Relaxed structures: VRuPtAu

Biaxial strain was applied to VRuPtAu in the (100) plane. Positive strain is tensile. Indices refer to the conventional cell of the ordered crystal (Pmmm). On the tetragonal axes of the simpler crystal in which Au and Pt aren't told apart, (100) is of the type {100}. The atoms and the rest of the lattice relaxed, so that the only stress is the imposed one.

VRuPtAu (Pmmm), spin-polarized, relaxed in PBEsol (our DFT code):
{"group": "Pmmm", "cell": {"a": 3.757, "b": 3.851, "c": 3.997}, "sites": [["Au", "1g", 0, 0.5, 0.5], ["Pt", "1d", 0.5, 0, 0.5], ["Ru", "1f", 0.5, 0.5, 0], ["V", "1a", 0, 0, 0]]}

VRuPtAu (Pmmm), spin-polarized, relaxed in rev-vdW-DF2 (VASP):
{"group": "Pmmm", "cell": {"a": 3.782, "b": 3.88, "c": 4.026}, "sites": [["Au", "1g", 0, 0.5, 0.5], ["Pt", "1d", 0.5, 0, 0.5], ["Ru", "1f", 0.5, 0.5, 0], ["V", "1a", 0, 0, 0]]}

VRuPtAu (Pmmm), spin-polarized, relaxed in SOGGA (VASP):
{"group": "Pmmm", "cell": {"a": 3.744, "b": 3.836, "c": 3.982}, "sites": [["Au", "1g", 0, 0.5, 0.5], ["Pt", "1d", 0.5, 0, 0.5], ["Ru", "1f", 0.5, 0.5, 0], ["V", "1a", 0, 0, 0]]}

VRuPtAu (Pmmm), spin-polarized, relaxed in r2SCAN+D3(BJ)-ATM (our DFT code) (doubtful):
{"group": "Pmmm", "cell": {"a": 3.804, "b": 3.863, "c": 4.036}, "sites": [["Au", "1g", 0, 0.5, 0.5], ["Pt", "1d", 0.5, 0, 0.5], ["Ru", "1f", 0.5, 0.5, 0], ["V", "1a", 0, 0, 0]]}

VRuPtAu (Pmmm), -3% biaxial strain in the (100) plane, spin-polarized, relaxed in r2SCAN (our DFT code) (doubtful):
{"group": "Pmmm", "cell": {"a": 3.753, "b": 3.925, "c": 3.945}, "sites": [["Au", "1f", 0.5, 0.5, 0], ["Pt", "1g", 0, 0.5, 0.5], ["Ru", "1d", 0.5, 0, 0.5], ["V", "1a", 0, 0, 0]]}

VRuPtAu (Pmmm), -3% biaxial strain in the (100) plane, spin-polarized, relaxed in PBEsol (our DFT code):
{"group": "Pmmm", "cell": {"a": 3.735, "b": 3.876, "c": 3.877}, "sites": [["Au", "1d", 0.5, 0, 0.5], ["Pt", "1g", 0, 0.5, 0.5], ["Ru", "1f", 0.5, 0.5, 0], ["V", "1a", 0, 0, 0]]}

VRuPtAu (Pmmm), -3% biaxial strain in the (100) plane, spin-polarized, relaxed in SOGGA (VASP):
{"group": "Pmmm", "cell": {"a": 3.721, "b": 3.862, "c": 3.862}, "sites": [["Au", "1f", 0.5, 0.5, 0], ["Pt", "1g", 0, 0.5, 0.5], ["Ru", "1d", 0.5, 0, 0.5], ["V", "1a", 0, 0, 0]]}

VRuPtAu (Pmmm), -3% biaxial strain in the (100) plane, spin-polarized, relaxed in r2SCAN+D3(BJ)-ATM (our DFT code) (doubtful):
{"group": "Pmmm", "cell": {"a": 3.747, "b": 3.915, "c": 3.936}, "sites": [["Au", "1f", 0.5, 0.5, 0], ["Pt", "1g", 0, 0.5, 0.5], ["Ru", "1d", 0.5, 0, 0.5], ["V", "1a", 0, 0, 0]]}

VRuPtAu (Pmmm), -1.5% biaxial strain in the (100) plane, spin-polarized, relaxed in r2SCAN (our DFT code) (doubtful):
{"group": "Pmmm", "cell": {"a": 3.811, "b": 3.88, "c": 3.986}, "sites": [["Au", "1d", 0.5, 0, 0.5], ["Pt", "1g", 0, 0.5, 0.5], ["Ru", "1f", 0.5, 0.5, 0], ["V", "1a", 0, 0, 0]]}

VRuPtAu (Pmmm), -1.5% biaxial strain in the (100) plane, spin-polarized, relaxed in PBEsol (our DFT code):
{"group": "Pmmm", "cell": {"a": 3.793, "b": 3.817, "c": 3.937}, "sites": [["Au", "1d", 0.5, 0, 0.5], ["Pt", "1g", 0, 0.5, 0.5], ["Ru", "1f", 0.5, 0.5, 0], ["V", "1a", 0, 0, 0]]}

VRuPtAu (Pmmm), -1.5% biaxial strain in the (100) plane, spin-polarized, relaxed in SOGGA (VASP):
{"group": "Pmmm", "cell": {"a": 3.779, "b": 3.804, "c": 3.922}, "sites": [["Au", "1d", 0.5, 0, 0.5], ["Pt", "1g", 0, 0.5, 0.5], ["Ru", "1f", 0.5, 0.5, 0], ["V", "1a", 0, 0, 0]]}

VRuPtAu (Pmmm), -1.5% biaxial strain in the (100) plane, spin-polarized, relaxed in r2SCAN+D3(BJ)-ATM (our DFT code) (doubtful):
{"group": "Pmmm", "cell": {"a": 3.805, "b": 3.87, "c": 3.976}, "sites": [["Au", "1d", 0.5, 0, 0.5], ["Pt", "1g", 0, 0.5, 0.5], ["Ru", "1f", 0.5, 0.5, 0], ["V", "1a", 0, 0, 0]]}

VRuPtAu (Pmmm), +1.5% biaxial strain in the (100) plane, spin-polarized, relaxed in r2SCAN (our DFT code) (doubtful):
{"group": "Pmmm", "cell": {"a": 3.749, "b": 3.927, "c": 4.107}, "sites": [["Au", "1g", 0, 0.5, 0.5], ["Pt", "1d", 0.5, 0, 0.5], ["Ru", "1f", 0.5, 0.5, 0], ["V", "1a", 0, 0, 0]]}

VRuPtAu (Pmmm), +1.5% biaxial strain in the (100) plane, spin-polarized, relaxed in PBEsol (our DFT code):
{"group": "Pmmm", "cell": {"a": 3.696, "b": 3.909, "c": 4.057}, "sites": [["Au", "1g", 0, 0.5, 0.5], ["Pt", "1d", 0.5, 0, 0.5], ["Ru", "1f", 0.5, 0.5, 0], ["V", "1a", 0, 0, 0]]}

VRuPtAu (Pmmm), +1.5% biaxial strain in the (100) plane, spin-polarized, relaxed in SOGGA (VASP):
{"group": "Pmmm", "cell": {"a": 3.683, "b": 3.894, "c": 4.041}, "sites": [["Au", "1g", 0, 0.5, 0.5], ["Pt", "1d", 0.5, 0, 0.5], ["Ru", "1f", 0.5, 0.5, 0], ["V", "1a", 0, 0, 0]]}

VRuPtAu (Pmmm), +1.5% biaxial strain in the (100) plane, spin-polarized, relaxed in r2SCAN+D3(BJ)-ATM (our DFT code) (doubtful):
{"group": "Pmmm", "cell": {"a": 3.739, "b": 3.921, "c": 4.097}, "sites": [["Au", "1g", 0, 0.5, 0.5], ["Pt", "1d", 0.5, 0, 0.5], ["Ru", "1f", 0.5, 0.5, 0], ["V", "1a", 0, 0, 0]]}

VRuPtAu (Pmmm), +3% biaxial strain in the (100) plane, spin-polarized, relaxed in r2SCAN (our DFT code) (doubtful):
{"group": "Pmmm", "cell": {"a": 3.684, "b": 3.985, "c": 4.168}, "sites": [["Au", "1g", 0, 0.5, 0.5], ["Pt", "1d", 0.5, 0, 0.5], ["Ru", "1f", 0.5, 0.5, 0], ["V", "1a", 0, 0, 0]]}

VRuPtAu (Pmmm), +3% biaxial strain in the (100) plane, spin-polarized, relaxed in PBEsol (our DFT code):
{"group": "Pmmm", "cell": {"a": 3.634, "b": 3.967, "c": 4.117}, "sites": [["Au", "1g", 0, 0.5, 0.5], ["Pt", "1d", 0.5, 0, 0.5], ["Ru", "1f", 0.5, 0.5, 0], ["V", "1a", 0, 0, 0]]}

VRuPtAu (Pmmm), +3% biaxial strain in the (100) plane, spin-polarized, relaxed in rev-vdW-DF2 (VASP):
{"group": "Pmmm", "cell": {"a": 3.657, "b": 3.997, "c": 4.147}, "sites": [["Au", "1g", 0, 0.5, 0.5], ["Pt", "1d", 0.5, 0, 0.5], ["Ru", "1f", 0.5, 0.5, 0], ["V", "1a", 0, 0, 0]]}

VRuPtAu (Pmmm), +3% biaxial strain in the (100) plane, spin-polarized, relaxed in SOGGA (VASP):
{"group": "Pmmm", "cell": {"a": 3.62, "b": 3.951, "c": 4.101}, "sites": [["Au", "1g", 0, 0.5, 0.5], ["Pt", "1d", 0.5, 0, 0.5], ["Ru", "1f", 0.5, 0.5, 0], ["V", "1a", 0, 0, 0]]}

VRuPtAu (Pmmm), +3% biaxial strain in the (100) plane, spin-polarized, relaxed in r2SCAN+D3(BJ)-ATM (our DFT code) (doubtful):
{"group": "Pmmm", "cell": {"a": 3.675, "b": 3.978, "c": 4.157}, "sites": [["Au", "1g", 0, 0.5, 0.5], ["Pt", "1d", 0.5, 0, 0.5], ["Ru", "1f", 0.5, 0.5, 0], ["V", "1a", 0, 0, 0]]}

VRuPtAu (Pmmm), +3% biaxial strain in the (100) plane, other dimensions held, spin-polarized, relaxed in r2SCAN (our DFT code) (doubtful):
{"group": "Pmmm", "cell": {"a": 3.813, "b": 3.985, "c": 4.168}, "sites": [["Au", "1g", 0, 0.5, 0.5], ["Pt", "1d", 0.5, 0, 0.5], ["Ru", "1f", 0.5, 0.5, 0], ["V", "1a", 0, 0, 0]]}

VRuPtAu (Pmmm), +3% biaxial strain in the (100) plane, other dimensions held, spin-polarized, relaxed in PBEsol (our DFT code):
{"group": "Pmmm", "cell": {"a": 3.757, "b": 3.967, "c": 4.117}, "sites": [["Au", "1g", 0, 0.5, 0.5], ["Pt", "1d", 0.5, 0, 0.5], ["Ru", "1f", 0.5, 0.5, 0], ["V", "1a", 0, 0, 0]]}

VRuPtAu (Pmmm), +3% biaxial strain in the (100) plane, other dimensions held, spin-polarized, relaxed in SOGGA (VASP):
{"group": "Pmmm", "cell": {"a": 3.744, "b": 3.951, "c": 4.101}, "sites": [["Au", "1g", 0, 0.5, 0.5], ["Pt", "1d", 0.5, 0, 0.5], ["Ru", "1f", 0.5, 0.5, 0], ["V", "1a", 0, 0, 0]]}

VRuPtAu (Pmmm), +3% biaxial strain in the (100) plane, other dimensions held, spin-polarized, relaxed in r2SCAN+D3(BJ)-ATM (our DFT code) (doubtful):
{"group": "Pmmm", "cell": {"a": 3.804, "b": 3.978, "c": 4.157}, "sites": [["Au", "1g", 0, 0.5, 0.5], ["Pt", "1d", 0.5, 0, 0.5], ["Ru", "1f", 0.5, 0.5, 0], ["V", "1a", 0, 0, 0]]}
